Relaxed structures: BaMoO3

In BaMoO3, every Ba atom was replaced by Ca, Sr or Pb. Each began in the structure of BaMoO3, and the atoms and the lattice relaxed within its symmetry.

BaMoO3 (Pm-3m), relaxed in PW91 (SIESTA):
{"group": "Pm-3m", "cell": {"a": 4.07}, "sites": [["Ba", "1b", 0.5, 0.5, 0.5], ["Mo", "1a", 0, 0, 0], ["O", "3d", 0, 0, 0.5]]}

CaMoO3 (Pm-3m), unstable to distortion according to a learned potential, relaxed in PBE (GPAW):
{"group": "Pm-3m", "cell": {"a": 3.951}, "sites": [["Ca", "1b", 0.5, 0.5, 0.5], ["Mo", "1a", 0, 0, 0], ["O", "3d", 0, 0, 0.5]]}

CaMoO3 (Pm-3m), unstable to distortion according to a learned potential, relaxed in r2SCAN (VASP):
{"group": "Pm-3m", "cell": {"a": 3.931}, "sites": [["Ca", "1b", 0.5, 0.5, 0.5], ["Mo", "1a", 0, 0, 0], ["O", "3d", 0, 0, 0.5]]}

CaMoO3 (Pm-3m), unstable to distortion according to a learned potential, relaxed in PW91 (SIESTA):
{"group": "Pm-3m", "cell": {"a": 3.959}, "sites": [["Ca", "1b", 0.5, 0.5, 0.5], ["Mo", "1a", 0, 0, 0], ["O", "3d", 0, 0, 0.5]]}

SrMoO3 (Pm-3m), unstable to distortion according to a learned potential, relaxed in PW91 (SIESTA):
{"group": "Pm-3m", "cell": {"a": 4.003}, "sites": [["Mo", "1a", 0, 0, 0], ["O", "3d", 0, 0, 0.5], ["Sr", "1b", 0.5, 0.5, 0.5]]}

PbMoO3 (Pm-3m), unstable to distortion according to a learned potential, relaxed in r2SCAN (VASP):
{"group": "Pm-3m", "cell": {"a": 3.986}, "sites": [["Mo", "1a", 0, 0, 0], ["O", "3d", 0, 0, 0.5], ["Pb", "1b", 0.5, 0.5, 0.5]]}

PbMoO3 (Pm-3m), unstable to distortion according to a learned potential, relaxed in PW91 (SIESTA):
{"group": "Pm-3m", "cell": {"a": 4.03}, "sites": [["Mo", "1a", 0, 0, 0], ["O", "3d", 0, 0, 0.5], ["Pb", "1b", 0.5, 0.5, 0.5]]}

PbMoO3 (Pm-3m), held on the lattice of BaMoO3, relaxed in PBE (GPAW):
{"group": "Pm-3m", "cell": {"a": 4.065}, "sites": [["Mo", "1a", 0, 0, 0], ["O", "3d", 0, 0, 0.5], ["Pb", "1b", 0.5, 0.5, 0.5]]}

PbMoO3 (Pm-3m), held on the lattice of BaMoO3, relaxed in r2SCAN (VASP):
{"group": "Pm-3m", "cell": {"a": 4.04}, "sites": [["Mo", "1a", 0, 0, 0], ["O", "3d", 0, 0, 0.5], ["Pb", "1b", 0.5, 0.5, 0.5]]}

PbMoO3 (Pm-3m), held on the lattice of BaMoO3, relaxed in PW91 (SIESTA):
{"group": "Pm-3m", "cell": {"a": 4.07}, "sites": [["Mo", "1a", 0, 0, 0], ["O", "3d", 0, 0, 0.5], ["Pb", "1b", 0.5, 0.5, 0.5]]}
